Relaxed structures: GaSe

A uniaxial stress strained GaSe along [11-20]. Positive strain is tensile. The atoms and the rest of the lattice relaxed, so that the only stress is the imposed one.

GaSe (R3m), relaxed in BEEF-vdW (VASP):
{"group": "R3m", "cell": {"a": 3.848, "c": 25.516}, "sites": [["Ga", "3a", 0, 0, 0.0954], ["Ga", "3a", 0, 0, 0.9978], ["Se", "3a", 0, 0, 0.2853], ["Se", "3a", 0, 0, 0.4747]]}

GaSe (R3m), -0.8% uniaxial strain along [11-20], relaxed in HSE06+D3 (VASP):
{"group": "Cm", "cell": {"a": 6.526, "b": 3.73, "c": 8.466, "beta": 104.75}, "sites": [["Ga", "2a", 0.0965, 0, 0.2894], ["Ga", "2a", 0.4977, 0.5, 0.9903], ["Se", "2a", 0.2834, 0, 0.849], ["Se", "2a", 0.4756, 0, 0.4308]]}

GaSe (R3m), -0.8% uniaxial strain along [11-20], relaxed in rVV10 (our DFT code):
{"group": "Cm", "cell": {"a": 6.677, "b": 3.817, "c": 8.308, "beta": 105.37}, "sites": [["Ga", "2a", 0.0981, 0, 0.2944], ["Ga", "2a", 0.4961, 0.5, 0.9852], ["Se", "2a", 0.2798, 0, 0.8377], ["Se", "2a", 0.4792, 0, 0.4423]]}

GaSe (R3m), -0.8% uniaxial strain along [11-20], relaxed in r2SCAN+D3(BJ) (our DFT code):
{"group": "Cm", "cell": {"a": 6.516, "b": 3.725, "c": 8.332, "beta": 104.96}, "sites": [["Ga", "2a", 0.0969, 0, 0.2908], ["Ga", "2a", 0.4973, 0.5, 0.989], ["Se", "2a", 0.2821, 0, 0.8451], ["Se", "2a", 0.4768, 0, 0.4348]]}

GaSe (R3m), -0.8% uniaxial strain along [11-20], relaxed in BEEF-vdW (VASP):
{"group": "Cm", "cell": {"a": 6.678, "b": 3.817, "c": 8.808, "beta": 104.5}, "sites": [["Ga", "2a", 0.0955, 0, 0.2858], ["Ga", "2a", 0.499, 0.5, 0.9939], ["Se", "2a", 0.2855, 0, 0.8559], ["Se", "2a", 0.4732, 0, 0.4239]]}

GaSe (R3m), +0.8% uniaxial strain along [11-20], relaxed in HSE06+D3 (VASP):
{"group": "Cm", "cell": {"a": 6.502, "b": 3.791, "c": 8.454, "beta": 105.06}, "sites": [["Ga", "2a", 0.0969, 0, 0.2899], ["Ga", "2a", 0.4954, 0.5, 0.9898], ["Se", "2a", 0.2823, 0, 0.8495], ["Se", "2a", 0.4786, 0, 0.4304]]}

GaSe (R3m), +0.8% uniaxial strain along [11-20], relaxed in rVV10 (our DFT code):
{"group": "Cm", "cell": {"a": 6.651, "b": 3.878, "c": 8.29, "beta": 105.69}, "sites": [["Ga", "2a", 0.0984, 0, 0.2951], ["Ga", "2a", 0.4938, 0.5, 0.9846], ["Se", "2a", 0.2787, 0, 0.8378], ["Se", "2a", 0.4823, 0, 0.4421]]}

GaSe (R3m), +0.8% uniaxial strain along [11-20], relaxed in r2SCAN+D3(BJ) (our DFT code):
{"group": "Cm", "cell": {"a": 6.491, "b": 3.785, "c": 8.314, "beta": 105.25}, "sites": [["Ga", "2a", 0.0972, 0, 0.2914], ["Ga", "2a", 0.495, 0.5, 0.9884], ["Se", "2a", 0.2812, 0, 0.8452], ["Se", "2a", 0.4798, 0, 0.4346]]}

GaSe (R3m), +0.8% uniaxial strain along [11-20], relaxed in BEEF-vdW (VASP):
{"group": "Cm", "cell": {"a": 6.655, "b": 3.878, "c": 8.784, "beta": 104.73}, "sites": [["Ga", "2a", 0.0954, 0, 0.2865], ["Ga", "2a", 0.4973, 0.5, 0.9933], ["Se", "2a", 0.2851, 0, 0.856], ["Se", "2a", 0.4754, 0, 0.4238]]}

GaSe (R3m), +1.6% uniaxial strain along [11-20], relaxed in HSE06+D3 (VASP):
{"group": "Cm", "cell": {"a": 6.49, "b": 3.821, "c": 8.46, "beta": 105.23}, "sites": [["Ga", "2a", 0.0058, 0, 0.0102], ["Ga", "2a", 0.4028, 0.5, 0.71], ["Se", "2a", 0.0198, 0.5, 0.5701], ["Se", "2a", 0.2184, 0.5, 0.15]]}

GaSe (R3m), +1.6% uniaxial strain along [11-20], relaxed in rVV10 (our DFT code):
{"group": "Cm", "cell": {"a": 6.638, "b": 3.909, "c": 8.277, "beta": 105.88}, "sites": [["Ga", "2a", 0.0074, 0, 0.0159], ["Ga", "2a", 0.4012, 0.5, 0.7045], ["Se", "2a", 0.016, 0.5, 0.5577], ["Se", "2a", 0.2222, 0.5, 0.1623]]}

GaSe (R3m), +1.6% uniaxial strain along [11-20], relaxed in r2SCAN+D3(BJ) (our DFT code):
{"group": "Cm", "cell": {"a": 6.478, "b": 3.815, "c": 8.303, "beta": 105.42}, "sites": [["Ga", "2a", 0.0974, 0, 0.2917], ["Ga", "2a", 0.4939, 0.5, 0.988], ["Se", "2a", 0.2806, 0, 0.8452], ["Se", "2a", 0.4813, 0, 0.4346]]}

GaSe (R3m), +1.6% uniaxial strain along [11-20], relaxed in LDA (VASP):
{"group": "Cm", "cell": {"a": 6.418, "b": 3.779, "c": 8.086, "beta": 105.71}, "sites": [["Ga", "2a", 0.0983, 0, 0.2944], ["Ga", "2a", 0.4928, 0.5, 0.9853], ["Se", "2a", 0.2777, 0, 0.8373], ["Se", "2a", 0.4843, 0, 0.4427]]}

GaSe (R3m), +1.6% uniaxial strain along [11-20], relaxed in BEEF-vdW (VASP):
{"group": "Cm", "cell": {"a": 6.643, "b": 3.909, "c": 8.785, "beta": 105.09}, "sites": [["Ga", "2a", 0.0968, 0, 0.2867], ["Ga", "2a", 0.495, 0.5, 0.993], ["Se", "2a", 0.2827, 0, 0.8561], ["Se", "2a", 0.4787, 0, 0.4237]]}

GaSe (R3m), +1.6% uniaxial strain along [11-20], other dimensions held, relaxed in HSE06+D3 (VASP):
{"group": "Cm", "cell": {"a": 6.513, "b": 3.821, "c": 8.453, "beta": 104.88}, "sites": [["Ga", "2a", 0.0042, 0, 0.0101], ["Ga", "2a", 0.404, 0.5, 0.7102], ["Se", "2a", 0.0227, 0.5, 0.5707], ["Se", "2a", 0.2159, 0.5, 0.1494]]}

GaSe (R3m), +1.6% uniaxial strain along [11-20], other dimensions held, relaxed in rVV10 (our DFT code):
{"group": "Cm", "cell": {"a": 6.664, "b": 3.909, "c": 8.299, "beta": 105.53}, "sites": [["Ga", "2a", 0.0061, 0, 0.0154], ["Ga", "2a", 0.4022, 0.5, 0.705], ["Se", "2a", 0.0187, 0.5, 0.5591], ["Se", "2a", 0.2199, 0.5, 0.161]]}

GaSe (R3m), +1.6% uniaxial strain along [11-20], other dimensions held, relaxed in r2SCAN+D3(BJ) (our DFT code):
{"group": "Cm", "cell": {"a": 6.504, "b": 3.815, "c": 8.323, "beta": 105.1}, "sites": [["Ga", "2a", 0.0047, 0, 0.0115], ["Ga", "2a", 0.4035, 0.5, 0.7088], ["Se", "2a", 0.0213, 0.5, 0.5667], ["Se", "2a", 0.2173, 0.5, 0.1534]]}

GaSe (R3m), +1.6% uniaxial strain along [11-20], other dimensions held, relaxed in BEEF-vdW (VASP):
{"group": "Cm", "cell": {"a": 6.664, "b": 3.909, "c": 8.799, "beta": 104.62}, "sites": [["Ga", "2a", 0.0025, 0, 0.0065], ["Ga", "2a", 0.4054, 0.5, 0.7137], ["Se", "2a", 0.0254, 0.5, 0.5775], ["Se", "2a", 0.2135, 0.5, 0.1427]]}
